Relaxed structures: TiSi2O6

One point defect at a time was put into TiSi2O6: O vacancy (next to 2 Si); Si vacancy; Ti vacancy. The perfect cell has 36 atoms. Its lattice was held, and the atoms relaxed.

A neutral Ti vacancy in TiSi2O6 (C222), 36-atom cell, spin-polarized, relaxed in PBEsol (VASP):
{"group": "F222", "cell": {"a": 10.312, "b": 11.649, "c": 18.871}, "sites": [["O", "8h", 0.25, 0.25, 0.1023], ["O", "8h", 0.25, 0.25, 0.6115], ["O", "16k", 0.0015, 0.248, 0.3589], ["O", "16k", 0.0906, 0.084, 0.0538], ["O", "16k", 0.0991, 0.0892, 0.5563], ["O", "16k", 0.1493, 0.0883, 0.695], ["O", "16k", 0.1569, 0.092, 0.191], ["Si", "16k", 0.1235, 0.1705, 0.1215], ["Si", "16k", 0.1252, 0.1692, 0.6255], ["Ti", "4b", 0, 0, 0.5], ["Ti", "8i", 0.25, 0.0015, 0.25]]}
